Fe4CoSi2 (R-3m)

Fe4CoSi2 was built from Fe4CoGe2 (R-3m) by replacing Ge by Si.

How was it computed?
The geometry is from PBEsol (VASP, 500 eV cutoff) under symmetry constraints. Single-point runs followed with r2SCAN (VASP). Values from the machine-learned potential MACE-MPA-0 follow a separate relaxation.

Computing times, on virtual CPUs of a shared Intel Xeon server
Method | k-points | One run
PBEsol (VASP) | 12×12×12 | not given
r2SCAN (VASP) | 12×12×12 | not given
RPA@PBEsol (VASP) | n/a | not given
MACE-MPA-0 | n/a | under 1 s on 1 CPU
PBEsol+DMFT (w2dynamics) | 10×10×10 | 14 min on 8 CPUs
One run is the wall time to compute the 7-atom cell from scratch, at fixed geometry with those k-points, plus any analysis of its bands, orbitals and charges, which differs between methods. The RPA's time for a cell covers about twenty starts of its program, on the primitive cell and several k-meshes, which count as one run. DMFT's k-points and times are for primitive cells, which can have fewer atoms, and one run covers its bands and all the iterations of its loop.

The density of states is a broadened average over interpolated bands, and can be 20% or more from the value at the Fermi level itself. Bulk Fe4CoSi2 was computed with parallel spins. At its relaxed geometry under PBEsol, one antiparallel start ends about 120 meV per magnetic atom higher, and no other order was tried.

Where are the atoms?
The crystal is trigonal (R-3m). Its primitive cell in POSCAR format:
Fe4CoSi2
1.0
3.891 0 0
-1.9455 -3.3697 0
0 2.2465 -5.6638
Fe Co Si
4 1 2
Direct
0.8579 0.7157 0.5736
0.1421 0.2843 0.4264
0.5743 0.1487 0.723
0.4257 0.8513 0.277
0 0 0
0.7178 0.4357 0.1535
0.2822 0.5643 0.8465

What is known of its stability?
At 0 K, MACE-MPA-0 finds no imaginary vibration in a supercell of 56 atoms. The RPA's numerical error is about 5 meV per atom in a crystal with a clear gap and 15 in one without (40 in a magnetic metal), or at times three times that, so it doesn't resolve smaller differences. Its formation energies count from magnetic elements whose own energies can be 0.1 to 0.2 eV per atom off. In RPA@PBEsol (VASP), at the PBEsol geometry and so with some strain energy, this crystal's formation energy from the elements is −0.218 eV/atom.

What does the calculation predict?
Property | PBEsol | MACE-MPA-0 | r2SCAN
Formation energy (eV/atom) | −0.400 | −0.304 | n/a
Spin moment per atom (μB) | 1.12 | n/a | 1.26
Volume per atom (Å³) | 10.61 | 10.87 | n/a
Bulk modulus (GPa) | n/a | 166 | n/a
Density of states at E_F (states/eV per atom) | 0.49 | n/a | 0.40

It has no band gap in PBEsol, and the states at the Fermi level are mainly Fe d. Dynamical mean-field theory (PBEsol+DMFT in w2dynamics; U = 7.3 eV and J = 0.88 eV on Co d; U = 6.6 eV and J = 0.82 eV on Fe d) describes the paramagnet at 600 K. Such results depend on U and J. The paramagnet is a bad metal, in which d electrons of Fe scatter too strongly to form quasiparticles, so it has no mass enhancement. It has unscreened d moments of up to 1.9 μB.